Relaxed structures: HfSnO4

In strained HfSnO4, one Sn atom in 4 was replaced by In, Sb or Bi. All runs used one cell of 24 atoms, in which the atoms and the lattice normal to the strained plane relaxed.

In substituting for Sn in HfSnO4 (Cmmm), under +3% of biaxial strain in the (001) plane ({001} on the underlying tetragonal axes), 1 in 4, relaxed in PBEsol (VASP):
{"group": "Immm", "cell": {"a": 6.977, "b": 7.029, "c": 12.644}, "sites": [["Hf", "4j", 0, 0.5, 0.1261], ["Hf", "4j", 0, 0.5, 0.3766], ["In", "2a", 0, 0, 0], ["O", "4e", 0.1879, 0.5, 0.5], ["O", "4f", 0.1933, 0.5, 0], ["O", "8l", 0, 0.1951, 0.3757], ["O", "8l", 0, 0.2014, 0.1314], ["O", "8m", 0.1945, 0.5, 0.2505], ["Sn", "2c", 0, 0, 0.5], ["Sn", "4i", 0, 0, 0.25]]}

Sb substituting for Sn in HfSnO4 (Cmmm), under +3% of biaxial strain in the (001) plane ({001} on the underlying tetragonal axes), 1 in 4, spin-polarized, relaxed in PBEsol (VASP):
{"group": "Immm", "cell": {"a": 6.977, "b": 7.029, "c": 12.637}, "sites": [["Hf", "4j", 0, 0.5, 0.1253], ["Hf", "4j", 0, 0.5, 0.3743], ["O", "4e", 0.1922, 0.5, 0.5], ["O", "4f", 0.1923, 0.5, 0], ["O", "8l", 0, 0.196, 0.3762], ["O", "8l", 0, 0.1963, 0.1277], ["O", "8m", 0.1934, 0.5, 0.2501], ["Sb", "2a", 0, 0, 0], ["Sn", "2c", 0, 0, 0.5], ["Sn", "4i", 0, 0, 0.252]]}

Bi substituting for Sn in HfSnO4 (Cmmm), under +3% of biaxial strain in the (001) plane ({001} on the underlying tetragonal axes), 1 in 4, spin-polarized, relaxed in PBEsol (VASP):
{"group": "Immm", "cell": {"a": 6.977, "b": 7.029, "c": 12.766}, "sites": [["Bi", "2a", 0, 0, 0], ["Hf", "4j", 0, 0.5, 0.1259], ["Hf", "4j", 0, 0.5, 0.373], ["O", "4e", 0.183, 0.5, 0.5], ["O", "4f", 0.1912, 0.5, 0], ["O", "8l", 0, 0.1954, 0.377], ["O", "8l", 0, 0.202, 0.1354], ["O", "8m", 0.1937, 0.5, 0.2504], ["Sn", "2c", 0, 0, 0.5], ["Sn", "4i", 0, 0, 0.2542]]}
